Relaxed structures: Li2TaNbO6

In Li2TaNbO6, every Nb atom was replaced by V, As or Sb. Each began in the structure of Li2TaNbO6, and the atoms and the lattice relaxed within its symmetry.

Li2TaAsO6 (R3), held on the lattice of Li2TaNbO6, relaxed in PBEsol (VASP):
{"group": "R3", "cell": {"a": 5.138, "c": 13.794}, "sites": [["As", "3a", 0, 0, 0.9928], ["Li", "3a", 0, 0, 0.2839], ["Li", "3a", 0, 0, 0.7693], ["O", "9b", 0.0039, 0.4008, 0.7305], ["O", "9b", 0.0758, 0.7248, 0.5706], ["Ta", "3a", 0, 0, 0.4945]]}
